Relaxed structures from a DFT study of interstitial Au in GaN (P63mc)

They can include metastable forms and reference structures, such as a clean host or a free molecule. Learned potentials proposed many of the starting structures, and made any amorphous part.

A periodic cell (AuGa70N70, atomic moments summing to 0.7 μB), relaxed in r2SCAN:
141
Lattice="9.5516 5.5146 -5.1844 3.1839 11.0292 5.1844 11.1435 -2.7573 5.1844" pbc="T T T"
Au 10.23 5.826 -3.262
N 7.876 4.534 -3.243
Ga 9.459 3.489 -2.573
Ga 6.305 3.635 -2.591
Ga 7.782 6.422 -2.579
Ga 11.45 7.361 -2.062
N 1.591 0.91 -0.67
N 6.357 3.664 -0.64
N 9.542 3.658 -0.643
N 12.735 3.676 -0.648
N 15.902 3.669 -0.642
N 7.949 6.43 -0.64
N 14.355 6.436 -0.612
N 9.529 9.203 -0.613
N 12.764 9.205 -0.621
N 11.128 11.933 -0.648
N 11.218 6.483 -0.387
Ga 3.171 1.839 0.011
Ga 6.359 1.832 0.015
Ga 9.541 1.82 -0.001
Ga 12.735 1.836 -0.015
Ga 4.777 4.6 -0.011
Ga 7.951 4.587 -0.009
Ga 11.145 4.588 -0.017
Ga 14.32 4.592 0.005
Ga 17.496 4.585 -0.004
Ga 6.352 7.355 -0.007
Ga 9.519 7.368 0.049
Ga 15.951 7.352 0.012
Ga 7.945 10.125 0
Ga 11.138 10.102 0.007
Ga 14.355 10.129 0.015
Ga 12.719 12.848 -0.005
Ga 12.858 7.389 0.166
N 20.271 4.797 1.769
N 14.328 15.084 1.78
N 9.552 1.838 1.94
N 12.734 1.845 1.932
N 15.883 1.828 1.95
N 3.4 1.985 1.937
N 7.967 4.594 1.942
N 11.127 4.588 1.944
N 17.386 4.6 1.943
N 4.853 4.675 1.939
N 6.382 7.366 1.936
N 7.96 10.118 1.947
N 12.674 12.729 1.94
N 4.772 -0.911 1.959
N 6.412 1.84 1.964
N 14.283 4.603 1.951
N 9.527 7.347 1.985
N 15.924 7.352 1.96
N 19.103 7.385 1.959
N 11.124 10.06 1.956
N 14.334 10.095 1.962
N 17.513 10.094 1.951
N 9.524 12.836 1.951
N 15.955 12.803 1.954
N 12.768 7.366 2.061
Ga 4.833 0.923 2.615
Ga 7.983 0.913 2.601
Ga 11.146 0.935 2.554
Ga 14.304 0.912 2.59
Ga 6.389 3.677 2.595
Ga 9.548 3.672 2.587
Ga 12.708 3.678 2.585
Ga 15.845 3.664 2.59
Ga 3.27 3.846 2.571
Ga 7.947 6.421 2.6
Ga 11.136 6.427 2.581
Ga 14.356 6.42 2.63
Ga 17.52 6.436 2.584
Ga 4.797 6.489 2.596
Ga 20.711 6.469 2.602
Ga 6.386 9.192 2.559
Ga 9.53 9.178 2.606
Ga 12.737 9.214 2.627
Ga 15.924 9.184 2.598
Ga 19.103 9.2 2.591
Ga 7.935 11.94 2.601
Ga 11.088 11.882 2.598
Ga 14.333 11.933 2.583
Ga 17.529 11.917 2.59
Ga 15.96 14.644 2.594
N 9.507 -1.869 4.492
N 14.324 0.922 4.542
N 11.151 0.965 4.49
N 6.377 3.673 4.547
N 9.552 3.675 4.538
N 12.73 3.691 4.532
N 15.908 3.674 4.537
N 4.782 6.446 4.547
N 7.961 6.419 4.545
N 11.136 6.433 4.534
N 17.51 6.432 4.538
N 3.141 9.158 4.493
N 6.42 9.159 4.493
N 15.916 9.189 4.548
N 19.093 9.196 4.54
N 11.127 11.94 4.546
N 14.323 11.948 4.538
N 17.507 11.942 4.54
N 20.672 11.933 4.534
N 7.981 0.911 4.553
N 14.334 6.428 4.566
N 9.546 9.19 4.554
N 12.729 9.202 4.566
N 7.95 11.948 4.552
Ga 11.072 -0.873 5.045
Ga 4.793 10.002 5.049
Ga 9.565 1.845 5.195
Ga 12.737 1.858 5.163
Ga 7.968 4.59 5.187
Ga 11.137 4.602 5.176
Ga 14.321 4.589 5.186
Ga 6.383 7.345 5.195
Ga 9.548 7.349 5.18
Ga 12.727 7.35 5.162
Ga 15.921 7.351 5.182
Ga 7.959 10.115 5.189
Ga 11.13 10.11 5.194
Ga 14.326 10.112 5.182
Ga 17.508 10.112 5.18
Ga 20.684 10.1 5.183
Ga 22.262 12.847 5.165
Ga 19.091 12.861 5.183
N 12.755 1.9 7.108
N 11.133 4.611 7.128
N 14.331 4.6 7.13
N 12.72 7.348 7.108
N 15.92 7.349 7.134
N 9.546 7.354 7.131
N 11.128 10.111 7.137
N 14.319 10.112 7.133
N 17.504 10.11 7.128
Ga 14.308 6.436 7.739
Ga 12.716 9.178 7.739
Ga 12.725 3.714 7.77
Ga 11.133 6.44 7.769
Ga 9.544 9.185 7.778
Ga 15.918 9.192 7.753

A periodic cell (AuGa36N36, charge +1), relaxed in r2SCAN:
73
Lattice="9.5516 0 0 4.7758 8.2719 0 0 0 10.3689" pbc="T T T"
Ga 6.384 1.827 0.028
Ga 3.212 1.863 0.023
Ga 9.557 1.863 0.025
Ga 4.787 4.588 0.009
Ga 7.982 4.585 0.011
Ga 11.162 4.611 0.025
Ga 9.541 7.342 0.003
Ga 12.787 7.344 0.003
Au 6.373 8.029 0.91
N 6.381 1.844 1.967
N 3.195 1.893 2.011
N 9.565 1.894 2.019
N 4.798 4.632 1.96
N 7.966 4.629 1.964
N 11.158 4.623 1.968
N 9.541 7.362 1.962
N 12.774 7.363 1.963
Ga 4.783 0.936 2.601
Ga 7.977 0.937 2.604
Ga 3.205 3.727 2.604
Ga 6.381 3.686 2.586
Ga 9.56 3.728 2.606
Ga 11.157 6.46 2.575
Ga 4.727 6.402 2.729
Ga 8.038 6.401 2.731
N 6.384 7.346 2.744
Ga 1.605 1.145 2.9
N 4.796 0.932 4.55
N 6.385 3.668 4.533
N 11.163 6.434 4.522
N 7.976 0.933 4.553
N 3.188 3.685 4.55
N 9.586 3.685 4.551
N 4.731 6.398 4.698
N 8.044 6.396 4.7
N 1.611 0.995 4.795
Ga 6.387 7.335 5.073
Ga 6.385 1.841 5.199
Ga 3.261 1.885 5.247
Ga 9.513 1.885 5.246
Ga 4.791 4.54 5.19
Ga 7.983 4.538 5.188
Ga 11.164 4.612 5.204
Ga 9.624 7.38 5.187
Ga 12.701 7.381 5.189
N 4.784 4.49 7.118
N 7.982 4.488 7.116
N 9.635 7.385 7.118
N 12.68 7.386 7.119
N 3.23 1.838 7.173
N 6.38 1.821 7.157
N 9.53 1.839 7.172
N 11.157 4.592 7.165
N 6.383 7.283 7.226
Ga 1.603 0.966 7.642
Ga 4.617 6.322 7.559
Ga 8.151 6.318 7.552
Ga 4.801 0.916 7.821
Ga 7.96 0.917 7.821
Ga 6.382 3.641 7.806
Ga 3.184 3.658 7.823
Ga 9.58 3.657 7.825
Ga 11.158 6.428 7.825
Ga 6.393 7.043 9.227
N 4.67 6.318 9.532
N 8.111 6.311 9.53
N 1.607 1.008 9.606
N 4.785 0.916 9.767
N 7.984 0.918 9.767
N 3.193 3.677 9.763
N 6.384 3.67 9.754
N 9.579 3.677 9.763
N 11.164 6.45 9.767

A periodic cell (AuGa36N36, charge +2, net moment 1 μB), relaxed in HSE06:
73
Lattice="9.5516 0 0 4.7758 8.2719 0 0 0 10.3689" pbc="T T T"
N 9.101 2.293 1.572
Au 9.834 0.531 1.777
N 3.317 1.833 1.935
N 6.402 1.843 1.923
N 4.781 4.535 1.943
N 11.142 4.525 1.933
N 7.923 4.666 1.933
N 6.411 7.25 1.934
N 12.693 7.241 1.945
N 9.577 7.346 1.948
Ga 4.878 0.908 2.575
Ga 3.198 3.652 2.6
Ga 6.391 3.679 2.587
Ga 9.5 3.809 2.626
Ga 11.111 6.343 2.59
Ga 8.027 6.405 2.616
Ga 4.761 6.29 2.651
Ga 7.66 0.75 2.757
Ga 2.234 0.749 2.951
N 4.811 0.906 4.532
N 3.216 3.655 4.543
N 6.39 3.659 4.53
N 9.571 3.654 4.537
N 11.161 6.406 4.528
N 7.964 0.88 4.604
N 4.806 6.404 4.564
N 7.991 6.429 4.551
N 1.695 0.885 4.705
Ga 6.374 1.849 5.221
Ga 9.58 1.821 5.17
Ga 4.804 4.565 5.205
Ga 7.967 4.58 5.177
Ga 11.181 4.575 5.173
Ga 9.588 7.34 5.192
Ga 12.752 7.287 5.209
Ga 3.287 1.871 5.289
Ga 6.393 7.278 5.254
N 6.374 1.83 7.14
N 9.567 1.827 7.119
N 4.798 4.57 7.145
N 7.96 4.592 7.102
N 11.185 4.584 7.103
N 9.579 7.343 7.131
N 12.755 7.308 7.13
N 3.232 1.834 7.187
N 6.385 7.318 7.171
Ga 1.626 0.902 7.723
Ga 7.955 0.877 7.7
Ga 9.572 3.712 7.671
Ga 4.809 0.894 7.801
Ga 3.206 3.674 7.794
Ga 6.391 3.666 7.778
Ga 4.788 6.4 7.781
Ga 7.999 6.414 7.759
Ga 11.158 6.408 7.765
N 7.949 0.882 9.643
N 9.57 3.781 9.596
N 1.601 0.928 9.68
N 4.8 0.907 9.744
N 3.203 3.664 9.742
N 6.4 3.667 9.73
N 4.798 6.41 9.736
N 8.005 6.432 9.703
N 11.16 6.417 9.716
Ga 9.5 1.946 9.996
Ga 3.197 1.822 10.33
Ga 6.402 1.827 10.322
Ga 7.979 4.605 10.345
Ga 11.163 4.584 10.336
Ga 6.418 7.316 10.252
Ga 12.738 7.32 10.314
Ga 4.799 4.57 10.359
Ga 9.583 7.343 10.352

A periodic cell (AuGa36N36, charge +1), relaxed in HSE06:
73
Lattice="9.5516 0 0 4.7758 8.2719 0 0 0 10.3689" pbc="T T T"
Ga 6.404 1.852 0.021
Ga 9.55 1.854 0.007
Ga 4.762 4.593 0.003
Ga 7.959 4.616 0.027
Ga 11.147 4.623 0.01
Ga 9.575 7.343 0.023
Ga 6.383 7.4 0.002
Ga 12.757 7.363 0.025
Au 3.778 1.5 0.91
N 6.416 1.819 2.011
N 9.594 1.839 1.96
N 4.778 4.582 1.964
N 7.972 4.605 1.968
N 11.177 4.586 1.965
N 9.605 7.34 2.02
N 6.396 7.383 1.964
N 12.766 7.352 1.97
Ga 8.012 0.913 2.603
Ga 6.386 3.675 2.603
Ga 9.567 3.684 2.587
Ga 4.805 6.433 2.576
Ga 7.983 6.441 2.606
Ga 11.191 6.416 2.607
Ga 1.544 0.896 2.729
N 3.191 1.854 2.73
Ga 3.194 3.76 2.732
Ga 4.977 0.817 2.906
N 9.552 3.696 4.534
N 4.784 6.451 4.524
N 7.966 0.921 4.551
N 6.389 3.688 4.552
N 7.977 6.442 4.556
N 11.165 6.46 4.553
N 1.538 0.9 4.697
N 3.193 3.769 4.7
N 4.848 0.898 4.795
Ga 3.177 1.865 5.069
Ga 6.442 1.882 5.248
Ga 9.509 1.878 5.187
Ga 4.834 4.645 5.186
Ga 7.97 4.61 5.199
Ga 11.104 4.645 5.186
Ga 6.372 7.312 5.187
Ga 9.569 7.298 5.248
Ga 12.757 7.364 5.202
N 9.468 1.891 7.116
N 4.844 4.65 7.118
N 11.068 4.665 7.116
N 6.368 7.287 7.118
N 3.135 1.882 7.232
N 6.391 1.877 7.174
N 7.955 4.613 7.157
N 9.543 7.333 7.174
N 12.74 7.365 7.164
Ga 1.418 0.834 7.56
Ga 4.826 0.903 7.648
Ga 3.182 3.896 7.555
Ga 7.944 0.928 7.822
Ga 6.38 3.7 7.817
Ga 9.532 3.703 7.801
Ga 4.778 6.448 7.823
Ga 7.958 6.434 7.818
Ga 11.142 6.465 7.823
Ga 2.93 2.012 9.224
N 1.444 0.889 9.534
N 3.155 3.861 9.535
N 4.85 0.894 9.617
N 7.966 0.928 9.764
N 6.37 3.687 9.765
N 9.556 3.696 9.751
N 4.797 6.443 9.765
N 7.971 6.457 9.765
N 11.158 6.458 9.762

A periodic cell (AuGa36N36, net moment 1 μB), relaxed in HSE06:
73
Lattice="9.5516 0 0 4.7758 8.2719 0 0 0 10.3689" pbc="T T T"
Ga 6.366 1.829 0.002
Ga 7.984 4.585 0.004
N 9.179 2.017 1.744
N 6.396 6.845 1.742
Au 0.704 0.31 1.836
N 6.297 1.826 1.943
N 3.298 1.918 1.928
N 4.797 4.538 1.911
N 8.001 4.57 1.947
N 11.148 4.624 1.909
N 12.681 7.307 1.935
N 9.53 7.357 1.938
Ga 3.227 3.769 2.542
Ga 4.758 0.909 2.594
Ga 7.83 0.913 2.592
Ga 6.402 3.663 2.557
Ga 9.576 3.679 2.593
Ga 4.732 6.297 2.601
Ga 7.991 6.388 2.582
Ga 11.102 6.428 2.567
Ga 1.843 1.809 3.15
N 7.975 0.921 4.535
N 3.216 3.673 4.539
N 6.383 3.674 4.517
N 4.793 6.424 4.534
N 7.977 6.443 4.529
N 11.15 6.425 4.519
N 4.8 0.919 4.552
N 9.549 3.689 4.57
N 1.668 0.961 4.823
Ga 12.742 7.346 5.147
Ga 6.388 1.846 5.176
Ga 9.528 1.858 5.241
Ga 4.809 4.59 5.183
Ga 7.957 4.605 5.162
Ga 11.162 4.592 5.171
Ga 6.39 7.343 5.169
Ga 9.571 7.352 5.171
Ga 3.314 1.871 5.338
N 6.364 1.838 7.12
N 4.789 4.578 7.122
N 7.953 4.587 7.101
N 11.163 4.592 7.114
N 6.374 7.329 7.125
N 12.733 7.34 7.088
N 9.566 7.356 7.112
N 9.532 1.84 7.168
N 3.228 1.852 7.225
Ga 1.601 0.909 7.726
Ga 7.937 0.894 7.741
Ga 9.554 3.701 7.731
Ga 4.765 6.42 7.723
Ga 7.985 6.416 7.724
Ga 11.149 6.428 7.749
Ga 4.805 0.903 7.808
Ga 3.195 3.695 7.798
Ga 6.381 3.67 7.774
N 1.593 0.899 9.669
N 4.774 0.912 9.74
N 7.918 0.888 9.667
N 3.187 3.674 9.731
N 6.388 3.667 9.722
N 9.568 3.717 9.657
N 4.746 6.404 9.655
N 8.026 6.394 9.651
N 11.147 6.437 9.693
Ga 9.489 1.883 10.195
Ga 6.406 7.235 10.192
Ga 4.79 4.586 10.34
Ga 11.149 4.607 10.334
Ga 12.731 7.337 10.339
Ga 3.165 1.825 10.357
Ga 9.561 7.346 10.352

A periodic cell (AuGa36N36, charge -1), relaxed in HSE06:
73
Lattice="9.5516 0 0 4.7758 8.2719 0 0 0 10.3689" pbc="T T T"
Au 0.561 0.313 1.286
N 6.416 1.848 1.925
N 4.81 4.629 1.926
N 7.986 4.607 1.933
N 11.139 4.585 1.937
N 9.543 7.349 1.936
N 3.245 1.871 1.954
N 12.684 7.32 1.957
Ga 4.828 0.918 2.548
Ga 3.211 3.718 2.549
Ga 6.396 3.691 2.568
Ga 11.116 6.414 2.583
Ga 7.918 0.901 2.691
Ga 9.56 3.724 2.663
Ga 4.741 6.402 2.693
Ga 8.01 6.412 2.664
N 9.603 1.862 2.782
N 6.419 7.379 2.784
Ga 1.873 1.081 3.054
N 4.799 0.91 4.496
N 3.19 3.699 4.497
N 6.382 3.684 4.519
N 11.127 6.422 4.527
N 7.872 0.868 4.624
N 9.562 3.786 4.623
N 4.688 6.384 4.625
N 8.06 6.387 4.625
N 1.704 0.984 4.927
Ga 9.509 1.883 5.013
Ga 6.386 7.293 5.013
Ga 3.341 1.927 5.235
Ga 6.345 1.852 5.185
Ga 4.778 4.569 5.185
Ga 7.964 4.596 5.231
Ga 11.165 4.615 5.207
Ga 12.681 7.321 5.197
Ga 9.581 7.36 5.207
N 9.49 1.859 7.035
N 6.359 7.283 7.037
N 3.311 1.908 7.11
N 6.331 1.857 7.111
N 4.776 4.549 7.11
N 12.686 7.321 7.112
N 7.94 4.579 7.159
N 11.165 4.593 7.154
N 9.565 7.369 7.153
Ga 1.635 0.941 7.355
Ga 7.918 0.903 7.635
Ga 4.744 6.4 7.633
Ga 9.55 3.671 7.705
Ga 7.961 6.429 7.702
Ga 4.789 0.923 7.814
Ga 3.196 3.68 7.814
Ga 6.358 3.668 7.781
Ga 11.131 6.424 7.807
N 1.735 1.004 9.245
N 7.861 0.896 9.554
N 4.708 6.357 9.55
N 6.367 3.674 9.73
N 9.541 3.669 9.678
N 7.954 6.424 9.674
N 11.126 6.421 9.747
N 4.774 0.917 9.761
N 3.184 3.674 9.761
Ga 9.583 1.762 9.911
Ga 6.321 7.414 9.903
Ga 3.132 1.807 10.311
Ga 6.383 1.832 10.337
Ga 4.78 4.611 10.337
Ga 7.962 4.595 10.344
Ga 12.757 7.363 10.318
Ga 11.128 4.577 10.357
Ga 9.53 7.345 10.357

A periodic cell (AuGa36N36, charge +3), relaxed in HSE06:
73
Lattice="9.5516 0 0 4.7758 8.2719 0 0 0 10.3689" pbc="T T T"
N 9.48 2.291 1.596
Au 9.557 0.468 1.835
N 3.223 1.833 1.937
N 6.342 1.83 1.936
N 7.924 4.623 1.946
N 11.163 4.596 1.941
N 6.339 7.289 1.947
N 12.785 7.268 1.948
N 4.776 4.499 1.955
N 9.55 7.354 1.962
Ga 4.782 0.928 2.585
Ga 3.175 3.647 2.615
Ga 6.379 3.652 2.614
Ga 8.003 6.38 2.631
Ga 11.084 6.37 2.633
Ga 9.527 3.851 2.66
Ga 4.78 6.204 2.715
Ga 2.104 0.736 2.891
Ga 7.463 0.742 2.898
N 4.785 0.916 4.54
N 11.15 6.429 4.547
N 3.191 3.659 4.551
N 6.372 3.658 4.552
N 9.554 3.672 4.557
N 4.784 6.393 4.598
N 7.965 6.432 4.551
N 1.642 0.885 4.671
N 7.925 0.884 4.675
Ga 9.559 1.838 5.188
Ga 4.782 4.55 5.24
Ga 7.943 4.587 5.2
Ga 11.167 4.584 5.197
Ga 9.558 7.356 5.209
Ga 3.238 1.865 5.277
Ga 6.326 1.866 5.28
Ga 6.374 7.29 5.263
Ga 12.743 7.286 5.262
N 9.552 1.841 7.132
N 7.933 4.602 7.12
N 11.169 4.601 7.118
N 9.553 7.35 7.144
N 3.203 1.837 7.181
N 6.349 1.838 7.183
N 4.777 4.569 7.167
N 6.366 7.324 7.174
N 12.74 7.321 7.174
Ga 1.609 0.903 7.728
Ga 7.946 0.901 7.724
Ga 9.551 3.73 7.676
Ga 4.777 0.903 7.814
Ga 3.183 3.675 7.802
Ga 6.37 3.675 7.805
Ga 4.78 6.398 7.79
Ga 7.974 6.422 7.776
Ga 11.132 6.421 7.776
N 9.556 3.805 9.601
N 1.595 0.923 9.686
N 7.964 0.918 9.682
N 4.786 6.409 9.745
N 7.978 6.441 9.73
N 11.14 6.443 9.732
N 4.781 0.917 9.759
N 3.182 3.674 9.752
N 6.383 3.672 9.754
Ga 9.551 1.966 9.982
Ga 3.178 1.833 10.331
Ga 6.385 1.831 10.33
Ga 7.961 4.609 10.346
Ga 11.15 4.607 10.336
Ga 6.389 7.334 10.265
Ga 12.732 7.33 10.259
Ga 4.782 4.57 10.367
Ga 9.557 7.356 10.358

A periodic cell (AuGa36N36, charge +3), relaxed in DD-RSH-CAM:
73
Lattice="9.5516 0 0 4.7758 8.2719 0 0 0 10.3689" pbc="T T T"
N 9.485 2.298 1.591
Au 9.556 0.472 1.826
N 3.223 1.832 1.939
N 6.343 1.829 1.939
N 7.925 4.619 1.948
N 11.161 4.592 1.942
N 4.775 4.503 1.958
N 6.344 7.291 1.95
N 12.78 7.272 1.951
N 9.55 7.352 1.963
Ga 4.782 0.928 2.582
Ga 3.176 3.647 2.615
Ga 6.377 3.653 2.615
Ga 8.002 6.379 2.628
Ga 11.085 6.369 2.63
Ga 9.527 3.857 2.666
Ga 4.781 6.213 2.711
Ga 2.1 0.731 2.889
Ga 7.465 0.734 2.897
N 4.785 0.916 4.54
N 11.15 6.43 4.547
N 3.191 3.66 4.553
N 6.372 3.659 4.554
N 9.554 3.672 4.561
N 4.784 6.395 4.598
N 7.966 6.432 4.551
N 1.642 0.886 4.671
N 7.925 0.885 4.677
Ga 9.559 1.837 5.191
Ga 4.781 4.552 5.238
Ga 7.942 4.588 5.2
Ga 11.168 4.584 5.197
Ga 9.558 7.355 5.207
Ga 3.238 1.864 5.275
Ga 6.326 1.866 5.279
Ga 6.374 7.29 5.262
Ga 12.743 7.286 5.262
N 9.552 1.84 7.137
N 7.933 4.602 7.121
N 11.17 4.601 7.119
N 9.553 7.35 7.145
N 3.204 1.837 7.181
N 6.349 1.838 7.184
N 4.777 4.57 7.167
N 6.366 7.324 7.175
N 12.74 7.32 7.176
Ga 1.611 0.901 7.727
Ga 7.943 0.9 7.723
Ga 9.551 3.732 7.674
Ga 4.777 0.903 7.814
Ga 3.184 3.675 7.801
Ga 6.37 3.675 7.805
Ga 4.78 6.399 7.79
Ga 7.974 6.422 7.776
Ga 11.132 6.421 7.775
N 9.556 3.804 9.598
N 1.597 0.922 9.686
N 7.963 0.918 9.683
N 4.786 6.41 9.747
N 7.978 6.439 9.731
N 11.14 6.441 9.733
N 4.782 0.916 9.761
N 3.182 3.674 9.753
N 6.383 3.672 9.755
Ga 9.552 1.964 9.968
Ga 3.178 1.833 10.332
Ga 6.385 1.831 10.331
Ga 7.962 4.607 10.345
Ga 11.149 4.605 10.334
Ga 6.39 7.333 10.265
Ga 12.731 7.33 10.258
Ga 4.782 4.57 10.368
Ga 9.557 7.355 10.357

A periodic cell (AuGa36N36, charge +2, net moment 1 μB), relaxed in DD-RSH-CAM:
73
Lattice="9.5516 0 0 4.7758 8.2719 0 0 0 10.3689" pbc="T T T"
N 9.094 2.304 1.56
Au 9.844 0.544 1.756
N 3.314 1.829 1.94
N 6.407 1.843 1.925
N 4.779 4.535 1.946
N 11.14 4.524 1.935
N 7.922 4.664 1.935
N 12.695 7.242 1.948
N 6.412 7.253 1.941
N 9.577 7.344 1.95
Ga 4.881 0.908 2.573
Ga 3.196 3.65 2.601
Ga 6.389 3.679 2.587
Ga 9.499 3.812 2.627
Ga 4.762 6.295 2.649
Ga 11.115 6.346 2.588
Ga 8.027 6.402 2.613
Ga 7.672 0.75 2.755
Ga 2.236 0.73 2.954
N 4.809 0.906 4.532
N 3.215 3.656 4.545
N 6.39 3.659 4.532
N 9.57 3.655 4.54
N 11.161 6.406 4.529
N 7.965 0.881 4.605
N 4.806 6.405 4.565
N 7.991 6.431 4.55
N 1.694 0.885 4.708
Ga 6.374 1.848 5.218
Ga 9.58 1.821 5.171
Ga 4.803 4.565 5.204
Ga 7.966 4.581 5.177
Ga 11.181 4.576 5.173
Ga 9.588 7.34 5.192
Ga 12.752 7.287 5.208
Ga 3.284 1.871 5.288
Ga 6.392 7.278 5.255
N 6.373 1.83 7.14
N 9.566 1.827 7.123
N 4.797 4.57 7.147
N 7.958 4.592 7.102
N 11.186 4.584 7.104
N 9.578 7.342 7.133
N 12.755 7.307 7.131
N 3.231 1.833 7.189
N 6.384 7.317 7.173
Ga 1.626 0.901 7.722
Ga 7.954 0.876 7.698
Ga 9.572 3.715 7.668
Ga 4.809 0.895 7.801
Ga 3.206 3.674 7.794
Ga 6.39 3.665 7.777
Ga 4.788 6.399 7.781
Ga 7.998 6.413 7.759
Ga 11.159 6.408 7.764
N 7.948 0.88 9.642
N 9.57 3.783 9.592
N 1.601 0.928 9.681
N 4.8 0.907 9.747
N 3.203 3.664 9.745
N 6.4 3.667 9.732
N 4.799 6.409 9.739
N 8.006 6.431 9.704
N 11.161 6.417 9.718
Ga 9.497 1.948 9.981
Ga 3.197 1.822 10.333
Ga 6.402 1.826 10.322
Ga 7.98 4.603 10.344
Ga 11.161 4.584 10.336
Ga 6.419 7.314 10.251
Ga 12.738 7.32 10.315
Ga 4.799 4.569 10.36
Ga 9.583 7.342 10.352

A periodic cell (AuGa36N36, charge +1), relaxed in DD-RSH-CAM:
73
Lattice="9.5516 0 0 4.7758 8.2719 0 0 0 10.3689" pbc="T T T"
Ga 6.403 1.851 0.018
Ga 9.552 1.853 0.006
Ga 4.762 4.593 0.001
Ga 7.96 4.615 0.026
Ga 11.149 4.622 0.008
Ga 9.576 7.345 0.021
Ga 6.382 7.399 0
Ga 12.756 7.363 0.025
Au 3.779 1.501 0.914
N 6.409 1.819 2.01
N 9.593 1.838 1.96
N 4.775 4.582 1.965
N 7.971 4.605 1.968
N 11.177 4.587 1.965
N 9.603 7.345 2.019
N 6.395 7.385 1.965
N 12.764 7.353 1.97
Ga 8.009 0.915 2.601
Ga 6.385 3.675 2.602
Ga 9.568 3.684 2.586
Ga 4.804 6.434 2.575
Ga 7.983 6.443 2.606
Ga 11.188 6.418 2.605
Ga 1.545 0.898 2.734
N 3.191 1.854 2.74
Ga 3.193 3.758 2.735
Ga 4.971 0.821 2.91
N 7.965 0.921 4.55
N 9.552 3.696 4.535
N 4.784 6.451 4.523
N 6.389 3.689 4.553
N 7.977 6.442 4.557
N 11.164 6.461 4.552
N 1.538 0.9 4.702
N 3.192 3.77 4.704
N 4.849 0.898 4.8
Ga 3.177 1.865 5.068
Ga 6.442 1.882 5.247
Ga 9.508 1.878 5.188
Ga 4.833 4.645 5.186
Ga 7.97 4.61 5.198
Ga 11.104 4.645 5.186
Ga 6.371 7.312 5.187
Ga 9.569 7.298 5.248
Ga 12.756 7.364 5.201
N 9.469 1.89 7.116
N 4.844 4.651 7.118
N 11.069 4.665 7.116
N 6.368 7.286 7.118
N 3.135 1.881 7.235
N 6.393 1.877 7.174
N 7.955 4.613 7.157
N 9.544 7.331 7.174
N 12.74 7.364 7.164
Ga 1.42 0.834 7.56
Ga 4.828 0.902 7.644
Ga 3.183 3.894 7.554
Ga 7.945 0.929 7.821
Ga 6.38 3.7 7.816
Ga 9.533 3.702 7.799
Ga 4.778 6.448 7.822
Ga 7.958 6.434 7.817
Ga 11.142 6.464 7.822
Ga 2.94 2.006 9.223
N 1.451 0.891 9.534
N 3.156 3.854 9.534
N 4.848 0.895 9.613
N 7.966 0.929 9.764
N 6.371 3.687 9.765
N 9.558 3.695 9.751
N 4.796 6.443 9.765
N 7.971 6.457 9.765
N 11.158 6.458 9.762

A periodic cell (AuGa36N36, net moment 1 μB), relaxed in DD-RSH-CAM:
73
Lattice="9.5516 0 0 4.7758 8.2719 0 0 0 10.3689" pbc="T T T"
Ga 6.366 1.829 0.003
Ga 7.983 4.585 0.003
N 9.183 2.02 1.746
N 6.396 6.839 1.738
Au 0.707 0.31 1.832
N 6.298 1.826 1.944
N 3.293 1.917 1.93
N 4.796 4.538 1.911
N 8 4.571 1.947
N 11.148 4.626 1.908
N 12.687 7.311 1.936
N 9.531 7.358 1.939
Ga 3.227 3.77 2.538
Ga 4.758 0.911 2.593
Ga 7.832 0.917 2.591
Ga 6.401 3.663 2.556
Ga 9.574 3.685 2.592
Ga 4.736 6.297 2.598
Ga 7.991 6.388 2.58
Ga 11.106 6.432 2.565
Ga 1.841 1.8 3.151
N 7.975 0.921 4.535
N 3.213 3.667 4.537
N 6.382 3.674 4.518
N 4.793 6.424 4.534
N 7.976 6.443 4.529
N 11.151 6.425 4.518
N 4.799 0.919 4.552
N 9.549 3.689 4.571
N 1.667 0.962 4.826
Ga 12.742 7.345 5.147
Ga 6.387 1.846 5.176
Ga 9.527 1.859 5.245
Ga 4.806 4.588 5.181
Ga 7.956 4.604 5.162
Ga 11.162 4.592 5.171
Ga 6.39 7.342 5.17
Ga 9.571 7.351 5.17
Ga 3.313 1.868 5.343
N 6.364 1.838 7.121
N 4.787 4.577 7.121
N 7.952 4.587 7.101
N 11.163 4.591 7.114
N 6.374 7.328 7.127
N 12.733 7.34 7.088
N 9.566 7.356 7.112
N 9.532 1.839 7.171
N 3.228 1.851 7.229
Ga 1.601 0.909 7.728
Ga 7.936 0.894 7.741
Ga 9.554 3.702 7.731
Ga 4.765 6.419 7.723
Ga 7.986 6.415 7.723
Ga 11.149 6.428 7.748
Ga 4.805 0.903 7.809
Ga 3.195 3.694 7.798
Ga 6.38 3.67 7.773
N 8.027 6.394 9.65
N 1.592 0.899 9.672
N 4.775 0.912 9.741
N 7.919 0.889 9.668
N 3.187 3.674 9.732
N 6.388 3.667 9.722
N 9.568 3.717 9.657
N 4.746 6.404 9.654
N 11.147 6.438 9.692
Ga 9.489 1.884 10.195
Ga 6.407 7.233 10.191
Ga 4.791 4.586 10.34
Ga 11.149 4.608 10.332
Ga 12.731 7.337 10.338
Ga 3.166 1.826 10.356
Ga 9.561 7.346 10.352
